Relaxed structures: BaPtGe2

In BaPtGe2, every Ba atom was replaced by Ca or Sr. Each began in the structure of BaPtGe2, and the atoms and the lattice relaxed within its symmetry.

BaPtGe2 (R-3m), relaxed in vdW-DF3-opt1 (Quantum ESPRESSO):
{"group": "R-3m", "cell": {"a": 4.282, "c": 17.507}, "sites": [["Ba", "3a", 0, 0, 0], ["Ge", "6c", 0, 0, 0.2113], ["Pt", "3b", 0, 0, 0.5]]}

BaPtGe2 (R-3m), relaxed in r2SCAN+rVV10 (VASP):
{"group": "R-3m", "cell": {"a": 4.268, "c": 17.79}, "sites": [["Ba", "3a", 0, 0, 0], ["Ge", "6c", 0, 0, 0.2106], ["Pt", "3b", 0, 0, 0.5]]}

BaPtGe2 (R-3m), relaxed in LDA (SIESTA):
{"group": "R-3m", "cell": {"a": 4.252, "c": 17.295}, "sites": [["Ba", "3a", 0, 0, 0], ["Ge", "6c", 0, 0, 0.2118], ["Pt", "3b", 0, 0, 0.5]]}

CaPtGe2 (R-3m), relaxed in PBEsol (Quantum ESPRESSO):
{"group": "R-3m", "cell": {"a": 4.178, "c": 15.532}, "sites": [["Ca", "3a", 0, 0, 0], ["Ge", "6c", 0, 0, 0.2202], ["Pt", "3b", 0, 0, 0.5]]}

CaPtGe2 (R-3m), relaxed in vdW-DF3-opt1 (Quantum ESPRESSO):
{"group": "R-3m", "cell": {"a": 4.192, "c": 15.455}, "sites": [["Ca", "3a", 0, 0, 0], ["Ge", "6c", 0, 0, 0.2214], ["Pt", "3b", 0, 0, 0.5]]}

CaPtGe2 (R-3m), relaxed in r2SCAN+rVV10 (VASP):
{"group": "R-3m", "cell": {"a": 4.173, "c": 15.923}, "sites": [["Ca", "3a", 0, 0, 0], ["Ge", "6c", 0, 0, 0.2199], ["Pt", "3b", 0, 0, 0.5]]}

CaPtGe2 (R-3m), relaxed in LDA (SIESTA):
{"group": "R-3m", "cell": {"a": 4.166, "c": 15.219}, "sites": [["Ca", "3a", 0, 0, 0], ["Ge", "6c", 0, 0, 0.2222], ["Pt", "3b", 0, 0, 0.5]]}

SrPtGe2 (R-3m), relaxed in PBEsol (Quantum ESPRESSO):
{"group": "R-3m", "cell": {"a": 4.22, "c": 16.518}, "sites": [["Ge", "6c", 0, 0, 0.215], ["Pt", "3b", 0, 0, 0.5], ["Sr", "3a", 0, 0, 0]]}

SrPtGe2 (R-3m), relaxed in vdW-DF3-opt1 (Quantum ESPRESSO):
{"group": "R-3m", "cell": {"a": 4.237, "c": 16.456}, "sites": [["Ge", "6c", 0, 0, 0.2158], ["Pt", "3b", 0, 0, 0.5], ["Sr", "3a", 0, 0, 0]]}

SrPtGe2 (R-3m), relaxed in r2SCAN+rVV10 (VASP):
{"group": "R-3m", "cell": {"a": 4.223, "c": 16.814}, "sites": [["Ge", "6c", 0, 0, 0.2149], ["Pt", "3b", 0, 0, 0.5], ["Sr", "3a", 0, 0, 0]]}

SrPtGe2 (R-3m), relaxed in LDA (SIESTA):
{"group": "R-3m", "cell": {"a": 4.208, "c": 16.26}, "sites": [["Ge", "6c", 0, 0, 0.2164], ["Pt", "3b", 0, 0, 0.5], ["Sr", "3a", 0, 0, 0]]}

CaPtGe2 (R-3m), held on the lattice of BaPtGe2, relaxed in r2SCAN (VASP):
{"group": "R-3m", "cell": {"a": 4.279, "c": 17.894}, "sites": [["Ca", "3a", 0, 0, 0], ["Ge", "6c", 0, 0, 0.2143], ["Pt", "3b", 0, 0, 0.5]]}

CaPtGe2 (R-3m), held on the lattice of BaPtGe2, relaxed in PBEsol (Quantum ESPRESSO):
{"group": "R-3m", "cell": {"a": 4.26, "c": 17.55}, "sites": [["Ca", "3a", 0, 0, 0], ["Ge", "6c", 0, 0, 0.2148], ["Pt", "3b", 0, 0, 0.5]]}

CaPtGe2 (R-3m), held on the lattice of BaPtGe2, relaxed in vdW-DF3-opt1 (Quantum ESPRESSO):
{"group": "R-3m", "cell": {"a": 4.281, "c": 17.51}, "sites": [["Ca", "3a", 0, 0, 0], ["Ge", "6c", 0, 0, 0.216], ["Pt", "3b", 0, 0, 0.5]]}

CaPtGe2 (R-3m), held on the lattice of BaPtGe2, relaxed in r2SCAN+rVV10 (VASP):
{"group": "R-3m", "cell": {"a": 4.268, "c": 17.789}, "sites": [["Ca", "3a", 0, 0, 0], ["Ge", "6c", 0, 0, 0.2149], ["Pt", "3b", 0, 0, 0.5]]}

CaPtGe2 (R-3m), held on the lattice of BaPtGe2, relaxed in LDA (SIESTA):
{"group": "R-3m", "cell": {"a": 4.252, "c": 17.301}, "sites": [["Ca", "3a", 0, 0, 0], ["Ge", "6c", 0, 0, 0.2165], ["Pt", "3b", 0, 0, 0.5]]}
